Relaxed structures: Sn4Ge4BSi15

A second B atom was put on Si sites at different distances from the first, in B-doped SnGeSi4. All runs used one cell of 24 atoms, in which the atoms and the lattice relaxed.

Sn4Ge4BSi15 (Cm), relaxed in r2SCAN (our DFT code):
{"group": "Cm", "cell": {"a": 13.596, "b": 7.841, "c": 11.968, "beta": 124.57}, "sites": [["B", "2a", 0.1099, 0, 0.8944], ["Ge", "2a", 0.2346, 0, 0.831], ["Ge", "2a", 0.2477, 0.5, 0.8284], ["Ge", "4b", 0.3812, 0.2403, 0.2678], ["Si", "2a", 0.1108, 0.5, 0.8964], ["Si", "2a", 0.1247, 0, 0.5845], ["Si", "2a", 0.1262, 0.5, 0.5847], ["Si", "2a", 0.1369, 0.5, 0.2732], ["Si", "2a", 0.1428, 0, 0.2749], ["Si", "2a", 0.2557, 0.5, 0.5096], ["Si", "2a", 0.2592, 0, 0.5146], ["Si", "4b", 0.0036, 0.2513, 0.509], ["Si", "4b", 0.0059, 0.2276, 0.8313], ["Si", "4b", 0.3696, 0.2475, 0.8993], ["Si", "4b", 0.3798, 0.2524, 0.5914], ["Sn", "2a", 0.2275, 0, 0.1303], ["Sn", "2a", 0.2447, 0.5, 0.1577], ["Sn", "4b", 0.4997, 0.2527, 0.1614]]}

Sn4Ge4BSi15 (Cm), relaxed in PBEsol (our DFT code):
{"group": "Cm", "cell": {"a": 13.547, "b": 7.814, "c": 11.937, "beta": 124.53}, "sites": [["B", "2a", 0.11, 0, 0.8942], ["Ge", "2a", 0.2339, 0, 0.8313], ["Ge", "2a", 0.248, 0.5, 0.829], ["Ge", "4b", 0.3808, 0.2391, 0.2676], ["Si", "2a", 0.1098, 0.5, 0.8956], ["Si", "2a", 0.1245, 0, 0.5843], ["Si", "2a", 0.1264, 0.5, 0.585], ["Si", "2a", 0.137, 0.5, 0.2733], ["Si", "2a", 0.1438, 0, 0.2758], ["Si", "2a", 0.2559, 0.5, 0.5098], ["Si", "2a", 0.2599, 0, 0.5158], ["Si", "4b", 0.0036, 0.2516, 0.5092], ["Si", "4b", 0.0065, 0.2264, 0.8317], ["Si", "4b", 0.3696, 0.2469, 0.8987], ["Si", "4b", 0.3801, 0.2526, 0.592], ["Sn", "2a", 0.2261, 0, 0.1287], ["Sn", "2a", 0.2445, 0.5, 0.1569], ["Sn", "4b", 0.4996, 0.2532, 0.1609]]}

Sn4Ge4BSi15 (Cm), relaxed in LDA (CP2K):
{"group": "Cm", "cell": {"a": 13.426, "b": 7.746, "c": 11.803, "beta": 124.63}, "sites": [["B", "2a", 0.1116, 0, 0.8965], ["Ge", "2a", 0.2343, 0, 0.8318], ["Ge", "2a", 0.248, 0.5, 0.8291], ["Ge", "4b", 0.3804, 0.2407, 0.2661], ["Si", "2a", 0.1105, 0.5, 0.8966], ["Si", "2a", 0.1245, 0, 0.5845], ["Si", "2a", 0.1261, 0.5, 0.5848], ["Si", "2a", 0.1359, 0.5, 0.2715], ["Si", "2a", 0.1423, 0, 0.2737], ["Si", "2a", 0.2554, 0.5, 0.5091], ["Si", "2a", 0.2593, 0, 0.5149], ["Si", "4b", 0.0031, 0.2514, 0.5082], ["Si", "4b", 0.0069, 0.2263, 0.8324], ["Si", "4b", 0.3697, 0.2471, 0.8994], ["Si", "4b", 0.3799, 0.2526, 0.5917], ["Sn", "2a", 0.2283, 0, 0.131], ["Sn", "2a", 0.2448, 0.5, 0.1577], ["Sn", "4b", 0.4995, 0.2528, 0.1615]]}

Sn2Ge2BSi7 (P1), close pair, relaxed in r2SCAN (our DFT code):
24
Lattice="-6.7291 -3.8746 0.0056 6.7151 -3.8503 -0.002 -0.0126 -3.867 9.7681" pbc="T T T"
Si -1.083 -1.956 1.025
Si -0.881 -5.785 1.071
Si 2.083 -4.031 1.114
B -4.647 -3.699 1.149
Ge -2.442 -3.885 1.64
Ge 4.458 -3.827 1.647
Si 1.213 -1.761 1.638
B 1.194 -5.962 1.667
Si 1.128 -5.827 3.745
Si -5.617 -5.799 3.99
Si -2.246 -7.745 4.05
Si -2.251 -3.862 4.062
Si 0.015 -7.692 4.729
Si 0.04 -3.915 4.685
Si -3.389 -5.812 4.777
Si 3.292 -5.783 4.766
Si 0.009 -7.72 7.05
Si 0.084 -3.88 7.038
Ge -3.417 -5.877 7.141
Ge 3.293 -5.699 7.162
Sn -1.082 -9.675 8.232
Sn -1.098 -5.779 8.22
Sn 2.189 -7.728 8.313
Sn -4.588 -7.696 8.588

Sn2Ge2BSi7 (P1), close pair, relaxed in PBEsol (our DFT code):
24
Lattice="-6.6964 -3.8614 0.0055 6.6786 -3.8304 -0.0029 -0.015 -3.8492 9.7483" pbc="T T T"
Si -1.076 -1.954 1.036
Si -0.868 -5.754 1.073
Si 2.058 -4.021 1.125
B -4.626 -3.681 1.159
Ge -2.441 -3.874 1.634
Ge 4.432 -3.802 1.629
Si 1.214 -1.746 1.629
B 1.192 -5.942 1.651
Si 1.119 -5.804 3.715
Si -2.238 -7.716 4.034
Si -5.596 -5.778 3.976
Si -2.242 -3.846 4.057
Si 0.014 -7.653 4.711
Si 0.043 -3.906 4.665
Si -3.376 -5.791 4.761
Si 3.264 -5.753 4.753
Si 0.014 -7.687 7.028
Si 0.09 -3.868 7.015
Ge -3.41 -5.867 7.125
Ge 3.262 -5.649 7.148
Sn -1.08 -9.636 8.217
Sn -1.093 -5.755 8.215
Sn 2.184 -7.687 8.309
Sn -4.583 -7.658 8.599

Sn2Ge2BSi7 (P1), close pair, relaxed in LDA (CP2K):
24
Lattice="-6.6441 -3.828 0.0051 6.6286 -3.8011 -0.0022 -0.0131 -3.8183 9.6254" pbc="T T T"
Si -1.069 -1.936 1.013
Si -0.865 -5.709 1.05
Si 2.047 -3.986 1.097
B -4.581 -3.653 1.117
B 1.181 -5.89 1.625
Ge -2.423 -3.84 1.611
Ge 4.397 -3.775 1.613
Si 1.207 -1.73 1.603
Si 1.114 -5.757 3.673
Si -5.548 -5.729 3.93
Si -2.218 -7.652 3.99
Si -2.224 -3.814 4.004
Si 0.043 -3.873 4.616
Si 0.016 -7.593 4.661
Si -3.348 -5.742 4.713
Si 3.242 -5.71 4.704
Si 0.083 -3.832 6.949
Si 0.009 -7.624 6.96
Ge -3.373 -5.802 7.054
Ge 3.243 -5.624 7.075
Sn -1.077 -9.555 8.107
Sn -1.086 -5.708 8.102
Sn 2.164 -7.631 8.191
Sn -4.529 -7.596 8.461

Sn2Ge2BSi7 (P1), middle pair, relaxed in r2SCAN (our DFT code):
24
Lattice="-6.7039 -3.8662 0.0042 6.7022 -3.8633 0.0068 0.001 -3.8785 9.7462" pbc="T T T"
Si -1.037 -5.766 0.997
Si -1.074 -1.956 1.017
Si 2.153 -3.887 1.078
B -4.536 -3.834 1.12
Ge -2.431 -3.879 1.67
Ge 4.466 -3.844 1.672
Si 1.218 -1.757 1.674
Si 1.2 -5.963 1.887
Si -5.604 -5.803 4.022
B 1.132 -5.832 3.974
Si -2.212 -7.762 4.073
Si -2.224 -3.862 4.089
Si 0.137 -4.073 4.628
Si 0.121 -7.559 4.664
Si 3.129 -5.801 4.678
Si -3.365 -5.821 4.756
Si 0.022 -7.717 6.989
Si 0.1 -3.901 6.99
Ge -3.387 -5.887 7.125
Ge 3.275 -5.713 7.075
Sn -1.075 -9.686 8.135
Sn -1.065 -5.793 8.199
Sn 2.195 -7.733 8.264
Sn -4.555 -7.729 8.555

Sn2Ge2BSi7 (P1), middle pair, relaxed in PBEsol (our DFT code):
24
Lattice="-6.6745 -3.8508 0.0053 6.6721 -3.8467 0.0071 0 -3.8642 9.7257" pbc="T T T"
Si -1.024 -5.734 0.993
Si -1.065 -1.954 1.027
Si 2.132 -3.872 1.085
B -4.515 -3.816 1.128
Ge -2.428 -3.865 1.672
Ge 4.446 -3.822 1.66
Si 1.218 -1.741 1.672
Si 1.199 -5.947 1.889
Si -5.587 -5.784 4.017
B 1.127 -5.81 3.959
Si -2.199 -7.737 4.063
Si -2.211 -3.845 4.092
Si 0.125 -7.52 4.642
Si 0.144 -4.07 4.605
Si -3.352 -5.803 4.74
Si 3.105 -5.777 4.658
Si 0.026 -7.687 6.964
Si 0.107 -3.889 6.965
Ge -3.376 -5.881 7.109
Ge 3.246 -5.665 7.056
Sn -1.074 -9.65 8.116
Sn -1.055 -5.771 8.192
Sn 2.191 -7.699 8.254
Sn -4.553 -7.692 8.564

Sn2Ge2BSi7 (P1), middle pair, relaxed in LDA (CP2K):
24
Lattice="-6.6207 -3.8201 0.0044 6.6186 -3.8166 0.0074 0.0011 -3.8333 9.6032" pbc="T T T"
Si -1.021 -5.692 0.976
Si -1.06 -1.937 1.003
B -4.472 -3.786 1.087
Si 2.119 -3.841 1.062
Ge -2.408 -3.834 1.642
Ge 4.409 -3.795 1.64
Si 1.208 -1.726 1.643
Si 1.19 -5.901 1.858
B 1.12 -5.765 3.916
Si -2.183 -7.674 4.016
Si -5.54 -5.736 3.967
Si -2.194 -3.814 4.033
Si 0.123 -7.462 4.595
Si 3.083 -5.733 4.612
Si 0.141 -4.034 4.555
Si -3.324 -5.754 4.69
Si 0.02 -7.625 6.898
Si 0.098 -3.855 6.897
Ge -3.344 -5.816 7.034
Ge 3.23 -5.643 6.985
Sn -1.067 -9.571 8.01
Sn 2.169 -7.64 8.142
Sn -1.053 -5.724 8.079
Sn -4.498 -7.634 8.426

Sn2Ge2BSi7 (Cm), far pair, relaxed in r2SCAN (our DFT code):
{"group": "Cm", "cell": {"a": 13.493, "b": 7.776, "c": 11.787, "beta": 124.75}, "sites": [["B", "2a", 0.1079, 0, 0.8953], ["B", "2a", 0.1406, 0, 0.2726], ["Ge", "2a", 0.237, 0, 0.8365], ["Ge", "2a", 0.2493, 0.5, 0.8308], ["Ge", "4b", 0.3841, 0.235, 0.2672], ["Si", "2a", 0.1092, 0.5, 0.8946], ["Si", "2a", 0.126, 0.5, 0.584], ["Si", "2a", 0.1285, 0, 0.5831], ["Si", "2a", 0.1345, 0.5, 0.2724], ["Si", "2a", 0.2446, 0, 0.4848], ["Si", "2a", 0.2573, 0.5, 0.5106], ["Si", "4b", 0.0032, 0.2286, 0.8297], ["Si", "4b", 0.0044, 0.249, 0.5108], ["Si", "4b", 0.3721, 0.2477, 0.9047], ["Si", "4b", 0.3748, 0.246, 0.5857], ["Sn", "2a", 0.2161, 0, 0.1384], ["Sn", "2a", 0.2459, 0.5, 0.1585], ["Sn", "4b", 0.0129, 0.2254, 0.171]]}

Sn2Ge2BSi7 (Cm), far pair, relaxed in PBEsol (our DFT code):
{"group": "Cm", "cell": {"a": 13.447, "b": 7.748, "c": 11.748, "beta": 124.71}, "sites": [["B", "2a", 0.1078, 0, 0.8948], ["B", "2a", 0.1405, 0, 0.2716], ["Ge", "2a", 0.2361, 0, 0.8364], ["Ge", "2a", 0.2499, 0.5, 0.8319], ["Ge", "4b", 0.3842, 0.2318, 0.2673], ["Si", "2a", 0.1084, 0.5, 0.8944], ["Si", "2a", 0.1264, 0.5, 0.5846], ["Si", "2a", 0.129, 0, 0.5828], ["Si", "2a", 0.1346, 0.5, 0.2732], ["Si", "2a", 0.2441, 0, 0.4833], ["Si", "2a", 0.2582, 0.5, 0.5117], ["Si", "4b", 0.0036, 0.2277, 0.83], ["Si", "4b", 0.0047, 0.249, 0.5115], ["Si", "4b", 0.3722, 0.2467, 0.9046], ["Si", "4b", 0.3747, 0.2449, 0.5861], ["Sn", "2a", 0.2137, 0, 0.1362], ["Sn", "2a", 0.2467, 0.5, 0.1587], ["Sn", "4b", 0.013, 0.2247, 0.1707]]}

Sn2Ge2BSi7 (Cm), far pair, relaxed in LDA (CP2K):
{"group": "Cm", "cell": {"a": 13.33, "b": 7.683, "c": 11.617, "beta": 124.86}, "sites": [["B", "2a", 0.1094, 0, 0.897], ["B", "2a", 0.1391, 0, 0.269], ["Ge", "2a", 0.2367, 0, 0.8374], ["Ge", "2a", 0.25, 0.5, 0.8321], ["Ge", "4b", 0.3836, 0.2346, 0.2658], ["Si", "2a", 0.1089, 0.5, 0.8949], ["Si", "2a", 0.1259, 0.5, 0.5839], ["Si", "2a", 0.1291, 0, 0.5831], ["Si", "2a", 0.1333, 0.5, 0.2707], ["Si", "2a", 0.2435, 0, 0.4826], ["Si", "2a", 0.2576, 0.5, 0.5107], ["Si", "4b", 0.0041, 0.2274, 0.831], ["Si", "4b", 0.0042, 0.2485, 0.5108], ["Si", "4b", 0.3722, 0.2468, 0.9053], ["Si", "4b", 0.3744, 0.245, 0.5857], ["Sn", "2a", 0.2169, 0, 0.1391], ["Sn", "2a", 0.2466, 0.5, 0.1592], ["Sn", "4b", 0.013, 0.225, 0.1716]]}
